Relaxed structures: Pb2HfTiO6

Biaxial strain was applied to Pb2HfTiO6 in the (001) plane. Positive strain is tensile. The atoms and the rest of the lattice relaxed, so that the only stress is the imposed one.

Pb2HfTiO6 (P4mm), -2% biaxial strain in the (001) plane, relaxed in PBEsol (Quantum ESPRESSO):
{"group": "P4mm", "cell": {"a": 5.511, "c": 4.341}, "sites": [["Hf", "1b", 0.5, 0.5, 0.5465], ["O", "1a", 0, 0, 0.1316], ["O", "1b", 0.5, 0.5, 0.0937], ["O", "4d", 0.2427, 0.2427, 0.6332], ["Pb", "2c", 0, 0.5, 0.9993], ["Ti", "1a", 0, 0, 0.536]]}

Pb2HfTiO6 (P4mm), -1% biaxial strain in the (001) plane, relaxed in PBEsol (Quantum ESPRESSO):
{"group": "P4mm", "cell": {"a": 5.567, "c": 4.254}, "sites": [["Hf", "1b", 0.5, 0.5, 0.5555], ["O", "1a", 0, 0, 0.1266], ["O", "1b", 0.5, 0.5, 0.0909], ["O", "4d", 0.2426, 0.2426, 0.6299], ["Pb", "2c", 0, 0.5, 0.003], ["Ti", "1a", 0, 0, 0.5402]]}

Pb2HfTiO6 (P4mm), +1% biaxial strain in the (001) plane, relaxed in PBEsol (Quantum ESPRESSO):
{"group": "P4mm", "cell": {"a": 5.68, "c": 4.145}, "sites": [["Hf", "1b", 0.5, 0.5, 0.5682], ["O", "1a", 0, 0, 0.1223], ["O", "1b", 0.5, 0.5, 0.0901], ["O", "4d", 0.2428, 0.2428, 0.6259], ["Pb", "2c", 0, 0.5, 0.0038], ["Ti", "1a", 0, 0, 0.5471]]}

Pb2HfTiO6 (P4mm), +2% biaxial strain in the (001) plane, relaxed in PBEsol (Quantum ESPRESSO):
{"group": "P4mm", "cell": {"a": 5.736, "c": 4.109}, "sites": [["Hf", "1b", 0.5, 0.5, 0.5723], ["O", "1a", 0, 0, 0.1218], ["O", "1b", 0.5, 0.5, 0.0907], ["O", "4d", 0.243, 0.243, 0.6251], ["Pb", "2c", 0, 0.5, 0.0018], ["Ti", "1a", 0, 0, 0.55]]}

Pb2HfTiO6 (P4mm), +2% biaxial strain in the (001) plane, other dimensions held, relaxed in PBEsol (Quantum ESPRESSO):
{"group": "P4mm", "cell": {"a": 5.736, "c": 4.192}, "sites": [["Hf", "1b", 0.5, 0.5, 0.5674], ["O", "1a", 0, 0, 0.1298], ["O", "1b", 0.5, 0.5, 0.0938], ["O", "4d", 0.2431, 0.2431, 0.6281], ["Pb", "2c", 0, 0.5, 0.9942], ["Ti", "1a", 0, 0, 0.547]]}
